Relaxed structures from a DFT study of H on N's site in Si2CN4 (Aea2)

They can include metastable forms and reference structures, such as a clean host or a free molecule. Learned potentials proposed many of the starting structures, and made any amorphous part.

A periodic cell (C12HN47Si24, charge +1, net moment 1 μB), relaxed in HSE06:
84
Lattice="10.9346 0 0 5.4673 -6.963 -7.2743 5.4673 6.963 -7.2743" pbc="T T T"
C 16.404 -0.006 -14.274
N 13.785 -1.215 -11.897
C 13.645 -0.027 -11.879
N 19.002 1.229 -11.879
N 19.297 -1.148 -11.767
C 19.147 0.04 -11.848
N 13.496 1.163 -11.816
Si 7.676 -4.164 -9.685
Si 13.14 -4.133 -9.664
Si 10.399 -2.817 -9.652
Si 15.856 -2.785 -9.688
Si 16.913 2.837 -9.669
Si 8.737 4.131 -9.652
Si 14.188 4.169 -9.678
Si 11.479 2.801 -9.647
N 16.32 -1.184 -9.414
C 10.944 -0.012 -9.39
C 16.398 0.017 -9.443
N 11.148 1.169 -9.377
N 16.477 1.214 -9.42
N 10.74 -1.193 -9.346
N 11.62 -3.794 -8.919
N 17.065 -3.813 -8.929
N 8.88 -3.211 -8.912
N 14.348 -3.13 -8.923
N 7.501 3.169 -8.922
N 12.994 3.195 -8.91
N 10.249 3.762 -8.915
N 15.718 3.852 -8.92
Si 6.021 -4.025 -7.261
Si 15.869 4.227 -7.252
Si 11.463 -4.152 -7.242
Si 8.732 -2.826 -7.246
Si 14.181 -2.78 -7.247
Si 7.65 2.811 -7.246
Si 13.168 2.859 -7.232
Si 10.406 4.136 -7.243
N 16.207 5.999 -7.077
N 11.148 -5.788 -6.966
N 8.3 -1.214 -6.977
N 13.943 -1.135 -6.958
C 8.105 -0.027 -7.003
C 13.757 0.053 -6.98
N 7.888 1.153 -6.98
N 10.725 5.777 -6.984
N 13.588 1.24 -6.948
N 7.512 -3.84 -6.488
N 12.962 -3.725 -6.492
N 15.686 -3.253 -6.469
N 10.231 -3.195 -6.495
N 11.645 3.195 -6.492
N 6.165 3.308 -6.482
N 8.904 3.722 -6.494
N 14.362 3.892 -6.492
Si 7.672 -4.175 -4.788
Si 13.136 -4.109 -4.822
Si 4.947 -2.814 -4.787
Si 10.397 -2.81 -4.825
Si 5.976 2.846 -4.821
Si 11.467 2.826 -4.824
Si 8.719 4.119 -4.832
Si 14.193 4.197 -4.796
C 5.466 0.012 -4.655
N 5.369 -1.187 -4.63
N 10.743 -1.172 -4.596
C 10.926 0.013 -4.6
N 5.564 1.208 -4.648
N 11.107 1.198 -4.54
N 6.156 -3.799 -4.055
N 11.623 -3.757 -4.065
N 8.887 -3.188 -4.072
N 3.422 -3.148 -4.062
N 7.502 3.159 -4.07
N 12.977 3.202 -4.07
N 4.769 3.809 -4.055
N 10.238 3.786 -4.074
N 8.317 -1.167 -2.182
C 2.731 -0.02 -2.151
C 8.201 0.026 -2.166
N 2.501 1.159 -2.153
N 2.921 -1.199 -2.082
N 8.113 1.222 -2.089
H 11.075 0.408 -1.38
C 10.962 0.08 -0.339

A periodic cell (C12HN47Si24), relaxed in HSE06:
84
Lattice="10.9346 0 0 5.4673 -6.963 -7.2743 5.4673 6.963 -7.2743" pbc="T T T"
C 16.403 -0.002 -14.348
C 10.916 -0.407 -13.326
N 13.802 -1.166 -11.884
N 19.256 -1.226 -11.869
C 13.692 0.028 -11.926
C 19.104 -0.036 -11.897
N 13.595 1.223 -11.917
N 18.934 1.151 -11.873
Si 7.666 -4.135 -9.713
Si 13.16 -4.135 -9.719
Si 10.422 -2.828 -9.732
Si 15.869 -2.763 -9.727
Si 11.472 2.806 -9.724
Si 16.942 2.856 -9.714
Si 8.749 4.159 -9.728
Si 14.192 4.165 -9.707
N 10.798 -1.198 -9.499
N 16.179 -1.12 -9.489
C 10.948 -0.009 -9.508
C 16.371 0.061 -9.475
N 11.098 1.18 -9.457
N 16.555 1.244 -9.405
N 11.642 -3.787 -8.972
N 17.115 -3.674 -8.981
N 8.915 -3.194 -8.975
N 14.368 -3.162 -8.967
N 7.515 3.225 -8.965
N 12.987 3.168 -8.969
N 10.255 3.778 -8.971
N 15.723 3.832 -8.962
Si 11.47 -4.152 -7.298
Si 6.02 -4.098 -7.316
Si 8.759 -2.803 -7.305
Si 14.198 -2.831 -7.286
Si 7.691 2.828 -7.302
Si 13.117 2.79 -7.295
Si 10.41 4.148 -7.297
Si 15.855 4.06 -7.276
H 5.742 -5.53 -7.19
N 11.058 -5.773 -7.054
N 8.414 -1.165 -7.078
C 8.252 0.021 -7.096
N 8.097 1.21 -7.066
N 13.805 -1.211 -7.005
C 13.643 -0.025 -7.049
N 13.477 1.162 -7.04
N 10.813 5.768 -7.043
N 5.282 5.709 -6.844
N 12.989 -3.819 -6.544
N 7.527 -3.73 -6.54
N 10.266 -3.171 -6.544
N 15.712 -3.176 -6.541
N 6.164 3.132 -6.547
N 11.613 3.168 -6.541
N 14.347 3.737 -6.537
N 8.888 3.813 -6.547
Si 13.142 -4.172 -4.864
Si 7.697 -4.122 -4.875
Si 4.947 -2.836 -4.869
Si 10.418 -2.801 -4.869
Si 6.015 2.792 -4.861
Si 11.449 2.823 -4.861
Si 14.192 4.115 -4.86
Si 8.73 4.176 -4.872
N 5.317 -1.207 -4.607
N 10.811 -1.177 -4.617
C 5.488 -0.021 -4.621
C 10.918 0.017 -4.628
N 5.661 1.166 -4.586
N 11.021 1.211 -4.588
N 6.175 -3.793 -4.123
N 11.632 -3.771 -4.116
N 3.435 -3.21 -4.119
N 8.903 -3.146 -4.109
N 12.98 3.138 -4.123
N 7.524 3.189 -4.121
N 4.781 3.753 -4.128
N 10.251 3.827 -4.126
N 2.949 -1.16 -2.236
N 8.323 -1.182 -2.151
C 2.711 0.014 -2.197
C 8.21 0.012 -2.195
N 8.092 1.205 -2.188
N 2.473 1.188 -2.111

A periodic cell (C12HN47Si24, charge -1, net moment 1 μB), relaxed in HSE06:
84
Lattice="10.9346 0 0 5.4673 -6.963 -7.2743 5.4673 6.963 -7.2743" pbc="T T T"
C 16.442 -0.011 -14.305
H 20.755 0.801 -13.699
N 13.892 -1.238 -11.905
C 13.704 -0.056 -11.858
N 18.955 1.214 -11.864
C 19.16 0.034 -11.831
N 19.358 -1.146 -11.743
N 13.528 1.126 -11.745
Si 7.694 -4.183 -9.695
Si 13.159 -4.137 -9.688
Si 15.942 -2.862 -9.66
Si 10.408 -2.821 -9.664
Si 11.553 2.805 -9.663
Si 16.942 2.859 -9.658
Si 8.798 4.117 -9.684
Si 14.26 4.167 -9.697
C 16.44 -0.002 -9.462
N 10.764 -1.188 -9.385
N 16.356 -1.207 -9.442
C 10.98 -0.009 -9.415
N 11.195 1.171 -9.387
N 16.524 1.202 -9.443
N 17.101 -3.926 -8.933
N 11.645 -3.775 -8.931
N 8.89 -3.202 -8.927
N 14.388 -3.165 -8.944
N 7.565 3.151 -8.948
N 13.069 3.184 -8.923
N 10.313 3.754 -8.931
N 15.789 3.925 -8.934
Si 5.953 -4.585 -7.273
Si 11.475 -4.137 -7.258
Si 14.274 -2.843 -7.254
Si 7.674 2.828 -7.257
Si 10.48 4.113 -7.258
Si 16.007 4.602 -7.284
Si 8.664 -2.892 -7.247
Si 13.299 2.88 -7.241
N 5.506 6.218 -7.237
C 5.273 -6.386 -6.975
N 11.16 -5.788 -7.006
N 8.262 -1.244 -6.979
N 14.049 -1.161 -6.997
C 8.085 -0.051 -7.017
C 13.864 0.033 -7.011
N 7.894 1.14 -7.011
N 13.69 1.225 -6.981
N 10.79 5.766 -7.007
N 7.508 -3.982 -6.536
N 12.974 -3.716 -6.502
N 15.735 -3.419 -6.516
N 10.221 -3.206 -6.519
N 11.738 3.189 -6.515
N 6.216 3.407 -6.522
N 8.985 3.682 -6.504
N 14.454 3.961 -6.528
Si 5.004 -2.875 -4.888
Si 6.014 2.865 -4.897
Si 7.698 -4.224 -4.839
Si 13.161 -4.106 -4.831
Si 10.411 -2.827 -4.849
N 5.387 -1.206 -4.765
C 5.506 -0.005 -4.777
N 5.625 1.195 -4.764
Si 11.539 2.815 -4.846
Si 8.786 4.089 -4.841
Si 14.256 4.2 -4.838
N 10.736 -1.179 -4.638
C 10.97 -0.004 -4.647
N 11.203 1.171 -4.62
N 6.209 -3.799 -4.066
N 11.652 -3.747 -4.074
N 3.483 -3.176 -4.093
N 8.915 -3.224 -4.097
N 7.537 3.152 -4.096
N 13.039 3.201 -4.093
N 10.299 3.745 -4.076
N 4.814 3.79 -4.066
N 8.317 -1.178 -2.255
C 2.808 -0.032 -2.194
C 8.199 0.012 -2.211
N 2.658 1.156 -2.212
N 2.989 -1.215 -2.141
N 8.048 1.2 -2.134

A periodic cell (C12HN47Si24, charge -2), relaxed in HSE06:
84
Lattice="10.9346 0 0 5.4673 -6.963 -7.2743 5.4673 6.963 -7.2743" pbc="T T T"
C 16.439 0.023 -14.262
N 19.274 -1.198 -11.86
C 13.657 0.006 -11.893
C 19.193 0 -11.879
N 13.471 1.19 -11.91
N 13.842 -1.182 -11.824
N 19.101 1.197 -11.846
Si 10.487 -2.806 -9.663
Si 16.996 2.793 -9.69
Si 11.502 2.856 -9.698
Si 8.782 4.189 -9.68
Si 14.229 4.179 -9.684
Si 13.217 -4.32 -9.635
Si 7.721 -4.092 -9.643
Si 15.922 -2.861 -9.643
C 10.99 0.024 -9.478
C 16.486 -0.031 -9.455
N 11.064 1.223 -9.48
N 10.913 -1.173 -9.429
N 16.24 -1.2 -9.42
N 16.74 1.143 -9.447
N 15.745 3.687 -8.953
N 11.674 -3.817 -8.93
N 17.16 -3.773 -8.919
N 14.395 -3.205 -8.943
N 8.953 -3.101 -8.924
N 7.559 3.228 -8.933
N 13.012 3.152 -8.932
N 10.287 3.814 -8.916
Si 11.52 -4.132 -7.252
Si 14.272 -2.843 -7.271
Si 13.145 2.79 -7.259
Si 15.795 4.228 -7.328
H 15.022 -6.077 -7.225
Si 6.038 -4.4 -7.195
Si 8.794 -2.728 -7.243
Si 7.671 2.93 -7.244
Si 10.446 4.166 -7.237
N 15.65 5.921 -7.229
C 13.636 -0.035 -7.051
N 13.81 -1.216 -7.044
N 8.542 -1.046 -7.047
C 8.229 0.111 -7.02
N 13.443 1.15 -7.01
N 7.917 1.273 -6.956
N 10.843 5.793 -6.985
N 11.092 -5.748 -6.922
N 13.04 -3.795 -6.501
N 7.579 -3.647 -6.501
N 10.328 -3.121 -6.513
N 15.772 -3.12 -6.519
N 11.645 3.18 -6.487
N 6.193 3.44 -6.502
N 14.378 3.698 -6.474
N 8.935 3.82 -6.481
Si 7.712 -4.101 -4.87
Si 4.991 -2.759 -4.871
Si 6.039 2.897 -4.857
Si 13.221 -4.136 -4.832
Si 10.461 -2.833 -4.819
N 5.578 1.267 -4.78
Si 11.503 2.815 -4.805
Si 8.758 4.144 -4.784
Si 14.232 4.133 -4.821
C 5.465 0.074 -4.685
N 5.313 -1.111 -4.575
C 10.985 -0.013 -4.569
N 11.128 1.178 -4.572
N 10.858 -1.205 -4.526
N 11.696 -3.806 -4.09
N 6.21 -3.71 -4.084
N 8.969 -3.232 -4.077
N 3.482 -3.144 -4.075
N 7.556 3.134 -4.062
N 13.025 3.172 -4.065
N 4.821 3.826 -4.065
N 10.288 3.784 -4.066
N 8.337 -1.206 -2.265
C 2.819 0.05 -2.154
N 2.933 -1.147 -2.133
N 2.716 1.243 -2.131
N 8.085 1.091 -2.003
C 8.584 -0.078 -1.677
C 9.51 -0.093 -0.441

A periodic cell (C12HN47Si24, charge +2), relaxed in DD-RSH-CAM:
84
Lattice="10.9346 0 0 5.4673 -6.963 -7.2743 5.4673 6.963 -7.2743" pbc="T T T"
C 16.387 0.005 -14.307
N 13.395 1.193 -12.063
C 13.617 0.022 -11.967
N 19.305 -1.182 -11.89
N 13.814 -1.148 -11.87
C 19.126 -0.002 -11.895
N 18.959 1.178 -11.868
Si 13.13 -4.159 -9.664
Si 10.417 -2.815 -9.671
Si 15.793 -2.751 -9.705
Si 11.428 2.812 -9.662
Si 16.933 2.812 -9.68
Si 14.159 4.138 -9.659
Si 8.71 4.16 -9.656
Si 7.661 -4.132 -9.649
C 10.921 -0.005 -9.464
N 11.113 1.171 -9.462
N 10.728 -1.181 -9.426
N 16.117 -1.141 -9.392
C 16.382 0.021 -9.449
N 16.652 1.175 -9.446
N 11.63 -3.774 -8.907
N 17.089 -3.621 -8.901
N 8.918 -3.23 -8.905
N 14.343 -3.192 -8.904
N 12.924 3.212 -8.903
N 7.463 3.262 -8.891
N 15.658 3.686 -8.903
N 10.202 3.765 -8.905
C 5.874 6.617 -7.523
Si 6.096 -3.442 -7.269
Si 8.832 -2.758 -7.261
Si 14.116 -2.777 -7.256
Si 11.471 -4.163 -7.239
Si 7.673 2.832 -7.243
Si 13.067 2.815 -7.24
Si 15.8 3.899 -7.243
Si 10.377 4.165 -7.238
N 16.284 5.681 -7.182
N 8.419 -1.142 -7.098
C 8.24 0.037 -7.09
N 11.105 -5.781 -6.993
N 13.746 -1.168 -7.026
C 13.59 0.013 -7.043
N 8.044 1.207 -7.047
N 13.436 1.191 -7.014
N 10.724 5.795 -7.03
N 12.978 -3.785 -6.481
N 7.518 -3.614 -6.472
N 10.271 -3.184 -6.472
N 6.152 3.152 -6.463
N 11.59 3.21 -6.469
N 14.323 3.737 -6.468
N 8.862 3.806 -6.484
N 15.658 -3.084 -6.45
Si 13.123 -4.155 -4.811
Si 7.645 -4.113 -4.808
Si 10.398 -2.805 -4.801
Si 5.987 2.81 -4.778
Si 11.434 2.816 -4.807
Si 14.172 4.143 -4.794
Si 8.699 4.171 -4.818
Si 4.901 -2.774 -4.736
N 10.706 -1.166 -4.561
C 10.893 0.011 -4.588
N 11.078 1.189 -4.559
N 5.281 -1.164 -4.513
C 5.454 0.015 -4.542
N 5.627 1.19 -4.529
N 6.137 -3.753 -4.059
N 11.624 -3.757 -4.057
N 7.49 3.209 -4.053
N 4.756 3.776 -4.063
N 10.21 3.789 -4.068
N 3.398 -3.186 -4.045
N 8.889 -3.211 -4.046
N 12.948 3.186 -4.038
N 2.936 -1.126 -2.198
C 2.669 0.027 -2.163
C 8.222 -0.004 -2.179
N 8.043 1.174 -2.169
N 8.43 -1.179 -2.134
N 2.306 1.171 -2.011
H 0.95 0.496 -0.655

A periodic cell (C12HN47Si24, charge +1, net moment 1 μB), relaxed in DD-RSH-CAM:
84
Lattice="10.9346 0 0 5.4673 -6.963 -7.2743 5.4673 6.963 -7.2743" pbc="T T T"
C 16.403 0 -14.311
N 13.852 -1.162 -11.887
C 13.652 0.011 -11.933
C 19.136 0.008 -11.88
N 13.455 1.189 -11.943
N 18.953 1.187 -11.867
N 19.311 -1.169 -11.846
Si 7.695 -4.145 -9.671
Si 13.143 -4.141 -9.665
Si 10.422 -2.81 -9.668
Si 15.836 -2.765 -9.701
Si 11.46 2.817 -9.651
Si 16.926 2.836 -9.661
Si 14.193 4.158 -9.655
Si 8.722 4.151 -9.648
C 10.941 0.001 -9.459
C 16.392 0.024 -9.464
N 10.741 -1.174 -9.426
N 16.222 -1.16 -9.426
N 11.14 1.175 -9.446
N 16.566 1.198 -9.448
N 11.644 -3.76 -8.903
N 17.104 -3.695 -8.909
N 8.919 -3.21 -8.902
N 14.367 -3.179 -8.907
N 7.49 3.213 -8.9
N 12.963 3.213 -8.903
N 10.227 3.763 -8.904
N 15.695 3.77 -8.9
Si 6.092 -3.65 -7.262
Si 11.485 -4.159 -7.238
Si 8.818 -2.775 -7.25
Si 14.154 -2.785 -7.249
Si 7.663 2.825 -7.238
Si 13.125 2.832 -7.236
Si 15.855 4.116 -7.227
Si 10.399 4.152 -7.237
C 8.217 0.015 -7.052
N 11.147 -5.789 -7.011
N 8.421 -1.162 -7.033
N 13.85 -1.159 -7.014
C 13.652 0.018 -7.034
N 7.999 1.181 -7.032
N 13.457 1.189 -7.011
N 10.722 5.793 -7.021
N 5.246 5.782 -6.92
N 12.983 -3.761 -6.476
N 7.535 -3.685 -6.467
N 10.269 -3.199 -6.47
N 15.683 -3.152 -6.45
N 6.161 3.195 -6.475
N 11.626 3.21 -6.476
N 8.892 3.767 -6.486
N 14.356 3.762 -6.47
Si 7.672 -4.133 -4.787
Si 13.138 -4.145 -4.804
Si 10.413 -2.805 -4.801
Si 5.994 2.828 -4.806
Si 11.461 2.824 -4.814
Si 8.716 4.158 -4.827
Si 14.195 4.163 -4.806
Si 4.928 -2.788 -4.747
N 5.297 -1.166 -4.569
N 10.728 -1.162 -4.594
C 5.47 0.015 -4.59
C 10.925 0.014 -4.606
N 5.646 1.19 -4.573
N 11.12 1.189 -4.569
N 7.499 3.213 -4.054
N 4.764 3.769 -4.053
N 10.225 3.775 -4.066
N 6.163 -3.756 -4.049
N 11.638 -3.747 -4.049
N 3.423 -3.187 -4.044
N 8.905 -3.199 -4.048
N 12.964 3.211 -4.048
N 2.923 -1.164 -2.156
N 8.381 -1.166 -2.179
C 2.71 0.005 -2.171
C 8.206 0.012 -2.192
N 8.048 1.194 -2.159
N 2.473 1.177 -2.135
H 11 0.155 -1.224
C 10.922 -0.12 -0.166

A periodic cell (C12HN47Si24), relaxed in DD-RSH-CAM:
84
Lattice="10.9346 0 0 5.4673 -6.963 -7.2743 5.4673 6.963 -7.2743" pbc="T T T"
C 16.404 -0.001 -14.37
C 10.936 -0.479 -13.384
C 13.682 0.032 -11.952
N 19.287 -1.212 -11.911
N 13.839 -1.15 -11.913
C 19.112 -0.032 -11.928
N 18.922 1.145 -11.905
N 13.539 1.215 -11.95
Si 7.667 -4.129 -9.696
Si 13.161 -4.135 -9.707
Si 10.425 -2.825 -9.721
Si 15.866 -2.773 -9.718
Si 11.465 2.812 -9.715
Si 16.947 2.837 -9.707
Si 8.738 4.163 -9.708
Si 14.194 4.157 -9.696
N 10.762 -1.182 -9.525
N 16.152 -1.125 -9.514
C 10.944 -0.004 -9.534
C 16.383 0.041 -9.503
N 11.124 1.174 -9.494
N 16.607 1.21 -9.447
N 17.128 -3.646 -8.956
N 8.929 -3.21 -8.953
N 10.237 3.76 -8.952
N 11.655 -3.759 -8.948
N 14.379 -3.187 -8.943
N 7.504 3.234 -8.944
N 12.965 3.201 -8.946
N 15.703 3.763 -8.943
Si 11.481 -4.152 -7.282
Si 6.028 -4.032 -7.289
Si 8.778 -2.796 -7.29
Si 14.197 -2.813 -7.274
Si 7.691 2.816 -7.289
Si 13.097 2.795 -7.282
Si 15.848 3.992 -7.264
Si 10.395 4.153 -7.284
N 11.106 -5.785 -7.079
H 5.753 -5.453 -7.145
N 8.472 -1.151 -7.105
N 13.805 -1.189 -7.05
C 8.277 0.021 -7.119
C 13.616 -0.016 -7.086
N 8.091 1.196 -7.095
N 13.419 1.158 -7.078
N 10.766 5.783 -7.07
N 5.275 5.637 -6.88
N 12.989 -3.79 -6.526
N 7.528 -3.671 -6.513
N 10.267 -3.197 -6.521
N 15.707 -3.135 -6.519
N 6.17 3.104 -6.524
N 11.609 3.201 -6.521
N 14.349 3.689 -6.511
N 8.887 3.789 -6.525
Si 13.147 -4.169 -4.857
Si 7.689 -4.113 -4.862
Si 10.421 -2.809 -4.853
Si 14.189 4.114 -4.851
Si 8.728 4.178 -4.859
Si 4.936 -2.817 -4.846
Si 6.015 2.79 -4.839
Si 11.451 2.824 -4.85
C 10.926 0.011 -4.65
N 5.276 -1.184 -4.591
N 10.775 -1.171 -4.638
C 5.481 -0.013 -4.606
N 5.687 1.16 -4.573
N 11.073 1.193 -4.62
N 6.177 -3.757 -4.104
N 11.648 -3.756 -4.098
N 3.438 -3.222 -4.091
N 8.914 -3.174 -4.088
N 7.513 3.215 -4.098
N 12.968 3.171 -4.096
N 4.77 3.737 -4.109
N 10.235 3.794 -4.106
N 8.383 -1.171 -2.176
N 2.953 -1.15 -2.243
C 2.708 0.017 -2.216
C 8.221 0.011 -2.214
N 8.056 1.191 -2.212
N 2.46 1.183 -2.15

A periodic cell (C12HN47Si24, charge -1, net moment 1 μB), relaxed in DD-RSH-CAM:
84
Lattice="10.9346 0 0 5.4673 -6.963 -7.2743 5.4673 6.963 -7.2743" pbc="T T T"
C 16.443 -0.01 -14.33
H 20.773 0.802 -13.693
N 13.927 -1.217 -11.91
C 13.711 -0.047 -11.878
C 19.157 0.028 -11.855
N 18.929 1.197 -11.881
N 19.377 -1.141 -11.782
N 13.512 1.125 -11.787
Si 7.695 -4.184 -9.684
Si 13.157 -4.136 -9.679
Si 15.938 -2.861 -9.654
Si 10.412 -2.821 -9.658
Si 11.546 2.806 -9.655
Si 8.798 4.119 -9.678
Si 14.259 4.171 -9.685
Si 16.946 2.858 -9.648
N 16.321 -1.196 -9.456
C 16.44 -0.002 -9.471
N 16.559 1.191 -9.455
N 10.743 -1.177 -9.42
C 10.98 -0.008 -9.444
N 11.215 1.16 -9.421
N 17.111 -3.901 -8.92
N 11.655 -3.751 -8.911
N 8.904 -3.224 -8.913
N 14.396 -3.19 -8.928
N 7.558 3.178 -8.928
N 13.053 3.208 -8.91
N 10.3 3.734 -8.91
N 15.779 3.902 -8.919
Si 5.955 -4.557 -7.266
Si 16.004 4.581 -7.273
Si 11.481 -4.14 -7.248
Si 8.679 -2.884 -7.24
Si 14.269 -2.844 -7.246
Si 7.677 2.831 -7.246
Si 13.283 2.873 -7.236
Si 10.475 4.118 -7.246
N 5.489 6.194 -7.225
C 5.275 -6.405 -6.976
N 11.177 -5.796 -7.035
N 8.302 -1.225 -7.005
N 14.036 -1.159 -7.018
C 8.11 -0.041 -7.035
C 13.84 0.025 -7.03
N 7.91 1.141 -7.03
N 13.651 1.207 -7.006
N 10.775 5.777 -7.037
N 7.503 -3.943 -6.52
N 12.975 -3.713 -6.487
N 15.726 -3.41 -6.499
N 10.224 -3.224 -6.499
N 11.735 3.207 -6.494
N 6.22 3.394 -6.503
N 8.983 3.685 -6.491
N 14.454 3.925 -6.511
Si 5.003 -2.874 -4.873
Si 6.016 2.861 -4.88
Si 7.702 -4.211 -4.832
Si 13.16 -4.116 -4.821
Si 10.416 -2.826 -4.836
N 5.353 -1.197 -4.763
C 5.508 -0.007 -4.774
N 5.662 1.181 -4.761
Si 11.532 2.811 -4.832
Si 8.784 4.101 -4.832
Si 14.253 4.19 -4.829
N 10.726 -1.172 -4.656
C 10.972 -0.007 -4.662
N 11.217 1.16 -4.64
N 6.22 -3.779 -4.05
N 11.662 -3.734 -4.057
N 3.491 -3.205 -4.077
N 8.926 -3.232 -4.077
N 7.529 3.184 -4.078
N 13.026 3.211 -4.076
N 10.285 3.729 -4.062
N 4.803 3.767 -4.052
N 8.356 -1.165 -2.263
N 3.015 -1.204 -2.175
C 2.803 -0.033 -2.21
C 8.203 0.014 -2.227
N 2.619 1.144 -2.219
N 8.019 1.191 -2.168

A periodic cell (C12HN47Si24, charge -2), relaxed in DD-RSH-CAM:
84
Lattice="10.9346 0 0 5.4673 -6.963 -7.2743 5.4673 6.963 -7.2743" pbc="T T T"
C 16.437 0.024 -14.286
N 13.867 -1.165 -11.851
N 19.32 -1.188 -11.885
C 13.664 0.013 -11.914
C 19.194 -0.002 -11.902
N 13.463 1.187 -11.933
N 19.057 1.184 -11.875
Si 10.492 -2.817 -9.653
Si 16.991 2.795 -9.679
Si 11.497 2.852 -9.684
Si 8.773 4.187 -9.666
Si 14.224 4.176 -9.673
Si 13.234 -4.319 -9.619
Si 7.716 -4.088 -9.633
Si 15.92 -2.841 -9.635
N 10.876 -1.17 -9.456
N 16.206 -1.173 -9.457
C 10.991 0.017 -9.496
C 16.481 -0.02 -9.486
N 16.764 1.139 -9.481
N 11.102 1.205 -9.497
N 11.692 -3.803 -8.91
N 17.175 -3.714 -8.9
N 14.41 -3.211 -8.916
N 8.97 -3.138 -8.903
N 7.54 3.248 -8.911
N 12.994 3.177 -8.91
N 15.725 3.652 -8.934
N 10.268 3.789 -8.898
H 15.116 -6.115 -7.278
Si 14.265 -2.824 -7.255
Si 15.787 4.185 -7.312
N 15.637 5.869 -7.269
Si 6.037 -4.33 -7.183
Si 11.525 -4.13 -7.239
Si 8.8 -2.731 -7.234
Si 13.131 2.794 -7.246
Si 7.671 2.916 -7.233
Si 10.436 4.167 -7.227
N 13.805 -1.196 -7.07
N 8.567 -1.043 -7.083
C 13.612 -0.026 -7.071
C 8.248 0.104 -7.052
N 11.131 -5.761 -6.952
N 13.399 1.147 -7.032
N 7.935 1.257 -6.992
N 10.8 5.806 -7.011
N 13.034 -3.772 -6.481
N 7.573 -3.608 -6.471
N 10.319 -3.144 -6.491
N 15.757 -3.087 -6.491
N 11.645 3.207 -6.468
N 6.188 3.401 -6.487
N 14.376 3.669 -6.455
N 8.931 3.807 -6.467
Si 7.709 -4.097 -4.855
Si 13.215 -4.136 -4.819
Si 4.985 -2.754 -4.843
Si 10.457 -2.827 -4.807
Si 11.499 2.824 -4.793
Si 6.042 2.882 -4.835
Si 8.755 4.15 -4.776
Si 14.235 4.129 -4.812
C 5.473 0.066 -4.655
N 5.627 1.246 -4.741
N 10.823 -1.185 -4.56
N 5.285 -1.106 -4.551
C 10.983 -0.004 -4.592
N 11.159 1.176 -4.591
N 11.701 -3.777 -4.069
N 6.211 -3.702 -4.065
N 3.485 -3.168 -4.052
N 8.974 -3.246 -4.058
N 7.55 3.158 -4.041
N 13.012 3.199 -4.047
N 4.812 3.794 -4.047
N 10.275 3.772 -4.047
N 8.358 -1.202 -2.294
N 2.956 -1.138 -2.157
C 2.801 0.048 -2.175
N 2.654 1.228 -2.157
N 8.115 1.091 -2.008
C 8.603 -0.085 -1.702
C 9.542 -0.125 -0.475
